Crystal record: Nb4CoRu3Al2 (C2)

Nb4CoRu3Al2 was derived from Ti2Co2Al (Immm) by replacing Ti by Nb, then replacing 75% of the Co by Ru in an ordered pattern.

Method
r2SCAN: meta-GGA DFT (our DFT code), gave the structure
HSE06: hybrid DFT (our DFT code), relaxed for itself
PBEsol: plane-wave DFT (our DFT code), relaxed for itself

Computing times, on virtual CPUs of a shared AMD EPYC server
Method | k-points | One run
r2SCAN (our DFT code) | 7×7×7 | 2.6 min on 1 CPU
r2SCAN (VASP) | 7×7×7 | not given
PBEsol (our DFT code) | 7×7×7 | 1.7 min on 1 CPU
HLE17 (VASP) | 7×7×7 | not given
r2SCAN (our DFT code, second run) | 7×7×7 | 91 s on 1 CPU
HSE06 (our DFT code) | 7×7×7 | 1.9 min on 8 CPUs
One run is the wall time to compute the 10-atom cell from scratch, at fixed geometry with those k-points, plus any analysis of its bands, orbitals and charges, which differs between methods.

A machine-learned potential finds that this structure, once disturbed, distorts and gains at least 7 meV per atom. The properties listed below are for a state with no moment on Co. HSE06 tends to make a metal's bands too wide and its moments too large, so a GGA is often nearer to measurement. The density of states is a broadened average over interpolated bands, and can be 20% or more from the value at the Fermi level itself.

Structure
data_Nb4CoRu3Al2
_symmetry_space_group_name_H-M 'C2'
_symmetry_Int_Tables_number 5
_cell_length_a 8.317
_cell_length_b 5.319
_cell_length_c 8.281
_cell_angle_alpha 90
_cell_angle_beta 120.1
_cell_angle_gamma 90
loop_
_atom_site_label
_atom_site_fract_x
_atom_site_fract_y
_atom_site_fract_z
Al1 0.0175 0.0081 0.2552
Nb1 0.3017 0.0101 0.1411
Nb2 0.2006 0.4972 0.3384
Ru1 0 0.7215 0
Ru2 0 0.7376 0.5
Co1 0 0.2411 0
Ru3 0 0.2689 0.5

Properties
Property | Method and value
Formation energy (eV/atom) | r2SCAN gives −0.216, HSE06 gives −0.239, PBEsol gives −0.184
Volume per atom (Å³) | r2SCAN gives 15.85, HSE06 gives 15.63, PBEsol gives 15.57
Density of states within 0.4 eV of E_F (states/eV per atom) | r2SCAN gives 0.80, HSE06 gives 0.51, PBEsol gives 0.90

It has no band gap in r2SCAN, and the states at the Fermi level are mainly Nb d and Ru d. It has none in HSE06 either.

Stability
At 0 K, PBEsol finds a vibration that is very soft or unstable.